Relaxed structures: Cs2LiYI6

One point defect at a time was put into Cs2LiYI6: Y vacancy; Cs vacancy. The perfect cell has 40 atoms. Its lattice was held, and the atoms relaxed.

Cs2LiYI6 (Fm-3m), relaxed in r2SCAN:
{"group": "Fm-3m", "cell": {"a": 12.015}, "sites": [["Cs", "8c", 0.25, 0.25, 0.25], ["I", "24e", 0, 0, 0.249], ["Li", "4a", 0, 0, 0], ["Y", "4b", 0, 0, 0.5]]}

A neutral Y vacancy in Cs2LiYI6 (Fm-3m), 40-atom cell, spin-polarized, relaxed in r2SCAN:
{"group": "Pm-3m", "cell": {"a": 12.015}, "sites": [["Cs", "8g", 0.2566, 0.2566, 0.2566], ["I", "6e", 0, 0, 0.2495], ["I", "6f", 0.2414, 0.5, 0.5], ["I", "12h", 0, 0.2505, 0.5], ["Li", "1a", 0, 0, 0], ["Li", "3c", 0, 0.5, 0.5], ["Y", "3d", 0, 0, 0.5]]}

A neutral Y vacancy in Cs2LiYI6 (Fm-3m), 40-atom cell, spin-polarized, relaxed in PBEsol (doubtful):
{"group": "Pm-3m", "cell": {"a": 11.781}, "sites": [["Cs", "8g", 0.2583, 0.2583, 0.2583], ["I", "6e", 0, 0, 0.2478], ["I", "6f", 0.2409, 0.5, 0.5], ["I", "12h", 0, 0.2522, 0.5], ["Li", "1a", 0, 0, 0], ["Li", "3c", 0, 0.5, 0.5], ["Y", "3d", 0, 0, 0.5]]}

A neutral Cs vacancy in Cs2LiYI6 (Fm-3m), 40-atom cell, spin-polarized, relaxed in r2SCAN:
{"group": "P-43m", "cell": {"a": 12.015}, "sites": [["Cs", "1a", 0, 0, 0], ["Cs", "3c", 0, 0.5, 0.5], ["Cs", "3d", 0, 0, 0.5], ["I", "12i", 0.0011, 0.2483, 0.7517], ["I", "12i", 0.2456, 0.2456, 0.5008], ["Li", "4e", 0.2536, 0.2536, 0.7464], ["Y", "4e", 0.251, 0.251, 0.251]]}

A neutral Cs vacancy in Cs2LiYI6 (Fm-3m), 40-atom cell, spin-polarized, relaxed in PBEsol:
{"group": "P-43m", "cell": {"a": 11.781}, "sites": [["Cs", "1a", 0, 0, 0], ["Cs", "3c", 0, 0.5, 0.5], ["Cs", "3d", 0, 0, 0.5], ["I", "12i", 0.0027, 0.2481, 0.7519], ["I", "12i", 0.2451, 0.2451, 0.5027], ["Li", "4e", 0.2523, 0.2523, 0.7477], ["Y", "4e", 0.2512, 0.2512, 0.2512]]}
